TaNiH (Amm2)

TaNiH was built from TaVH (Cm; itself made from V2H by substitution) by replacing V by Ni.

Method
Structure relaxed by PBEsol in the program VASP. Relaxed separately: the machine-learned potential MACE-MPA-0.

Computing times, on virtual CPUs of a shared server
Method | k-points | One run
PBEsol (VASP) | 13×13×8 | not given
r2SCAN (GPAW) | 13×13×8 | 2.1 min on 6 CPUs
MACE-MPA-0 | n/a | under 1 s on 1 CPU
One run is the wall time to compute the 3-atom cell from scratch, at fixed geometry with those k-points, plus any analysis of its bands, orbitals and charges, which differs between methods.

The cell's proportions changed by 26% as it relaxed. A machine-learned potential finds that this structure, once disturbed, distorts and gains at least 46 meV per atom. The density of states is a broadened average over interpolated bands, and can be 20% or more from the value at the Fermi level itself. The properties listed below are for a state with no moment on Ni. The Fermi velocity is from interpolated bands, which at times puts it 10 to 20% too low.

Structure
The crystal is orthorhombic (Amm2). Its primitive cell in POSCAR format:
TaNiH
1.0
-2.6693 -0.3052 0.0034
-0.6317 2.6114 0.0034
-0.0056 0.0039 -4.164
H Ni Ta
1 1 1
Direct
0.1166 0.1166 0.1667
0.6965 0.6965 0.1667
0.1869 0.1869 0.6667

Stability
At 0 K, MACE-MPA-0 finds it unstable, with imaginary vibration at the zone centre (down to 197i cm⁻¹).

Properties
Property | PBEsol | MACE-MPA-0
Formation energy (eV/atom) | −0.102 | −0.094
Volume per atom (Å³) | 9.94 | 10.25
Density of states at E_F (states/eV per atom) | 0.67 | n/a
Mean Fermi velocity (10⁵ m/s) | 4.4 | n/a

It has no band gap in PBEsol, and the states at the Fermi level are mainly Ni d and Ta d.